Relaxed structures: HfFe2

Films of HfFe2 with (10-10) faces were cut to different thicknesses. Each has the bulk's composition, and bare surfaces. The in-plane lattice was held at the bulk's, and all atoms relaxed.

HfFe2 (P63/mmc), spin-polarized, relaxed in r2SCAN:
{"group": "P6_3/mmc", "cell": {"a": 4.983, "c": 8.103}, "sites": [["Fe", "2a", 0, 0, 0], ["Fe", "6h", 0.1677, 0.3354, 0.75], ["Hf", "4f", "1/3", "2/3", 0.0613]]}

The (10-10) surface of HfFe2 (P63/mmc), 4.2 Å film, spin-polarized, relaxed in r2SCAN:
12
Lattice="4.9836 0 0 0 8.1034 0 0 0 15.8271" pbc="T T F"
Hf 0 0.445 6.508
Fe 2.492 2.026 6.462
Hf 0 3.606 6.508
Fe 1.193 6.078 7.36
Fe 3.79 6.078 7.36
Fe 2.492 0 7.914
Fe 2.492 4.052 7.914
Fe 1.193 2.026 8.468
Fe 3.79 2.026 8.468
Hf 0 4.497 9.319
Hf 0 7.658 9.319
Fe 2.492 6.078 9.365

The (10-10) surface of HfFe2 (P63/mmc), 4.2 Å film, spin-polarized, relaxed in PBEsol:
12
Lattice="4.8615 0 0 0 7.9224 0 0 0 15.8271" pbc="T T F"
Hf 0 0.411 6.515
Fe 2.431 1.981 6.531
Hf 0 3.55 6.515
Fe 1.137 5.942 7.401
Fe 3.724 5.942 7.401
Fe 2.431 0 7.914
Fe 2.431 3.961 7.914
Fe 1.137 1.981 8.426
Fe 3.724 1.981 8.426
Hf 0 4.372 9.312
Fe 2.431 5.942 9.296
Hf 0 7.511 9.312

The (10-10) surface of HfFe2 (P63/mmc), 8.4 Å film, spin-polarized, relaxed in r2SCAN:
24
Lattice="4.9836 0 0 0 8.1034 0 0 0 20.0384" pbc="T T F"
Fe 2.492 2.026 6.427
Hf 0 0.497 6.462
Hf 0 3.555 6.462
Fe 1.204 6.078 7.197
Fe 3.779 6.078 7.197
Fe 2.492 4.063 7.84
Fe 2.492 8.092 7.84
Fe 1.225 2.026 8.558
Fe 3.759 2.026 8.558
Hf 0 4.547 9.313
Fe 2.492 6.078 9.323
Hf 0 7.608 9.313
Hf 2.492 0.495 10.725
Fe 0 2.026 10.716
Hf 2.492 3.556 10.725
Fe 1.267 6.078 11.481
Fe 3.717 6.078 11.481
Fe 0 0.011 12.198
Fe 0 4.041 12.198
Fe 1.287 2.026 12.842
Fe 3.696 2.026 12.842
Hf 2.492 4.548 13.576
Fe 0 6.078 13.611
Hf 2.492 7.607 13.576

The (10-10) surface of HfFe2 (P63/mmc), 8.4 Å film, spin-polarized, relaxed in PBEsol:
24
Lattice="4.8615 0 0 0 7.9224 0 0 0 20.0384" pbc="T T F"
Hf 0 0.432 6.546
Hf 0 3.529 6.546
Fe 2.431 1.981 6.603
Fe 1.181 5.942 7.331
Fe 3.681 5.942 7.331
Fe 2.431 3.983 7.856
Fe 2.431 7.9 7.856
Fe 1.185 1.981 8.572
Fe 3.676 1.981 8.572
Hf 0 4.459 9.349
Hf 0 7.425 9.349
Fe 2.431 5.942 9.398
Fe 0 1.981 10.64
Hf 2.431 0.497 10.689
Hf 2.431 3.464 10.689
Fe 1.246 5.942 11.466
Fe 3.616 5.942 11.466
Fe 0 0.022 12.182
Fe 0 3.939 12.182
Fe 1.25 1.981 12.708
Fe 3.611 1.981 12.708
Fe 0 5.942 13.435
Hf 2.431 4.393 13.493
Hf 2.431 7.49 13.493

The (10-10) surface of HfFe2 (P63/mmc), 12.6 Å film, spin-polarized, relaxed in r2SCAN:
36
Lattice="4.9836 0 0 0 8.1034 0 0 0 24.2496" pbc="T T F"
Hf 0 0.496 6.403
Fe 2.492 2.026 6.38
Hf 0 3.555 6.403
Fe 1.206 6.078 7.143
Fe 3.778 6.078 7.143
Fe 2.492 4.06 7.788
Fe 2.492 8.095 7.788
Fe 1.223 2.026 8.51
Fe 3.76 2.026 8.51
Hf 0 4.541 9.254
Fe 2.492 6.078 9.264
Hf 0 7.614 9.254
Hf 2.492 0.501 10.681
Fe 0 2.026 10.671
Hf 2.492 3.551 10.681
Fe 1.255 6.078 11.414
Fe 3.729 6.078 11.414
Fe 0 0 12.125
Fe 0 4.052 12.125
Fe 1.255 2.026 12.835
Fe 3.729 2.026 12.835
Hf 2.492 4.552 13.569
Fe 0 6.078 13.579
Hf 2.492 7.603 13.569
Hf 0 0.489 14.996
Fe 2.492 2.026 14.985
Hf 0 3.562 14.996
Fe 1.223 6.078 15.739
Fe 3.76 6.078 15.739
Fe 2.492 0.008 16.462
Fe 2.492 4.043 16.462
Fe 1.206 2.026 17.106
Fe 3.778 2.026 17.106
Hf 0 4.548 17.846
Hf 0 7.607 17.846
Fe 2.492 6.078 17.87

The (10-10) surface of HfFe2 (P63/mmc), 12.6 Å film, spin-polarized, relaxed in PBEsol:
36
Lattice="4.8615 0 0 0 7.9224 0 0 0 24.2496" pbc="T T F"
Hf 0 0.436 6.554
Fe 2.431 1.981 6.622
Hf 0 3.525 6.554
Fe 1.18 5.942 7.323
Fe 3.681 5.942 7.323
Fe 2.431 3.986 7.864
Fe 2.431 7.898 7.864
Fe 1.186 1.981 8.588
Fe 3.676 1.981 8.588
Hf 0 4.45 9.349
Hf 0 7.434 9.349
Fe 2.431 5.942 9.397
Hf 2.431 0.503 10.714
Fe 0 1.981 10.698
Hf 2.431 3.458 10.714
Fe 1.222 5.942 11.443
Fe 3.639 5.942 11.443
Fe 0 0 12.125
Fe 0 3.961 12.125
Fe 1.222 1.981 12.807
Fe 3.639 1.981 12.807
Hf 2.431 4.464 13.536
Hf 2.431 7.419 13.536
Fe 0 5.942 13.552
Hf 0 0.489 14.901
Fe 2.431 1.981 14.853
Hf 0 3.473 14.901
Fe 1.186 5.942 15.661
Fe 3.676 5.942 15.661
Fe 2.431 0.024 16.386
Fe 2.431 3.937 16.386
Fe 1.18 1.981 16.926
Fe 3.681 1.981 16.926
Fe 2.431 5.942 17.628
Hf 0 4.398 17.695
Hf 0 7.486 17.695
